Relaxed structures: Mn4SSe7

One point defect at a time was put into Mn4SSe7: Mn vacancy (next to 6 Se); Se vacancy (site 2 of 3). The perfect cell has 24 atoms. Its lattice was held, and the atoms relaxed.

Mn4SSe7 (R3), spin-polarized, relaxed in PBE (VASP):
{"group": "R3", "cell": {"a": 8.239, "c": 10.226}, "sites": [["Mn", "3a", 0, 0, 0.9987], ["Mn", "9b", 0.0091, 0.504, 0.0013], ["S", "3a", 0, 0, 0.3751], ["Se", "3a", 0, 0, 0.6246], ["Se", "9b", 0.0032, 0.7532, 0.1246], ["Se", "9b", 0.0839, 0.4156, 0.5413]]}

A neutral Mn vacancy (next to 6 Se) in Mn4SSe7 (R3), 24-atom cell, spin-polarized, relaxed in PBE (VASP):
{"group": "R3", "cell": {"a": 8.239, "c": 20.451}, "sites": [["Mn", "3a", 0, 0, 0.5006], ["Mn", "9b", 0.009, 0.5053, 0.4994], ["Mn", "9b", 0.009, 0.5052, 0.9992], ["S", "3a", 0, 0, 0.3126], ["S", "3a", 0, 0, 0.813], ["Se", "3a", 0, 0, 0.1871], ["Se", "3a", 0, 0, 0.6874], ["Se", "9b", 0.0063, 0.2586, 0.937], ["Se", "9b", 0.007, 0.7531, 0.5632], ["Se", "9b", 0.0786, 0.671, 0.7302], ["Se", "9b", 0.0869, 0.4157, 0.1038]]}
